Relaxed structures: Sr2TiRuO6

In Sr2TiRuO6, every Sr atom was replaced by Ca, Ba or Pb. Each began in the structure of Sr2TiRuO6, and the atoms and the lattice relaxed within its symmetry.

Sr2TiRuO6 (I4/m), relaxed in PBE (Quantum ESPRESSO):
{"group": "I4/m", "cell": {"a": 5.57, "c": 7.889}, "sites": [["O", "4e", 0, 0, 0.2486], ["O", "8h", 0.236, 0.2611, 0], ["Ru", "2b", 0, 0, 0.5], ["Sr", "4d", 0, 0.5, 0.25], ["Ti", "2a", 0, 0, 0]]}

Sr2TiRuO6 (I4/m), relaxed in PBE+rVV10L (VASP):
{"group": "I4/m", "cell": {"a": 5.556, "c": 7.866}, "sites": [["O", "4e", 0, 0, 0.2488], ["O", "8h", 0.2384, 0.2593, 0], ["Ru", "2b", 0, 0, 0.5], ["Sr", "4d", 0, 0.5, 0.25], ["Ti", "2a", 0, 0, 0]]}

Ca2TiRuO6 (I4/m), spin-polarized, unstable to distortion according to a learned potential, relaxed in PBE+rVV10L (VASP):
{"group": "I4/m", "cell": {"a": 5.403, "c": 7.848}, "sites": [["Ca", "4d", 0, 0.5, 0.25], ["O", "4e", 0, 0, 0.2485], ["O", "8h", 0.1873, 0.3101, 0], ["Ru", "2b", 0, 0, 0.5], ["Ti", "2a", 0, 0, 0]]}

Ba2TiRuO6 (Fm-3m), spin-polarized, relaxed in PBE (Quantum ESPRESSO):
{"group": "Fm-3m", "cell": {"a": 8.059}, "sites": [["Ba", "8c", 0.25, 0.25, 0.25], ["O", "24e", 0, 0, 0.2486], ["Ru", "4b", 0, 0, 0.5], ["Ti", "4a", 0, 0, 0]]}

Ba2TiRuO6 (Fm-3m), spin-polarized, relaxed in PBE+rVV10L (VASP):
{"group": "Fm-3m", "cell": {"a": 8.015}, "sites": [["Ba", "8c", 0.25, 0.25, 0.25], ["O", "24e", 0, 0, 0.2489], ["Ru", "4b", 0, 0, 0.5], ["Ti", "4a", 0, 0, 0]]}

Pb2TiRuO6 (I4/m), relaxed in PBE (Quantum ESPRESSO):
{"group": "I4/m", "cell": {"a": 5.604, "c": 7.953}, "sites": [["O", "4e", 0, 0, 0.2493], ["O", "8h", 0.2304, 0.2682, 0], ["Pb", "4d", 0, 0.5, 0.25], ["Ru", "2b", 0, 0, 0.5], ["Ti", "2a", 0, 0, 0]]}

Pb2TiRuO6 (I4/m), relaxed in PBE+rVV10L (VASP):
{"group": "I4/m", "cell": {"a": 5.566, "c": 7.922}, "sites": [["O", "4e", 0, 0, 0.2495], ["O", "8h", 0.2242, 0.2747, 0], ["Pb", "4d", 0, 0.5, 0.25], ["Ru", "2b", 0, 0, 0.5], ["Ti", "2a", 0, 0, 0]]}

Ca2TiRuO6 (I4/m), held on the lattice of Sr2TiRuO6, spin-polarized, relaxed in PBE (Quantum ESPRESSO):
{"group": "I4/m", "cell": {"a": 5.57, "c": 7.888}, "sites": [["Ca", "4d", 0, 0.5, 0.25], ["O", "4e", 0, 0, 0.2477], ["O", "8h", 0.1937, 0.3045, 0], ["Ru", "2b", 0, 0, 0.5], ["Ti", "2a", 0, 0, 0]]}

Ca2TiRuO6 (I4/m), held on the lattice of Sr2TiRuO6, spin-polarized, relaxed in PBE+rVV10L (VASP):
{"group": "I4/m", "cell": {"a": 5.556, "c": 7.865}, "sites": [["Ca", "4d", 0, 0.5, 0.25], ["O", "4e", 0, 0, 0.248], ["O", "8h", 0.1936, 0.305, 0], ["Ru", "2b", 0, 0, 0.5], ["Ti", "2a", 0, 0, 0]]}
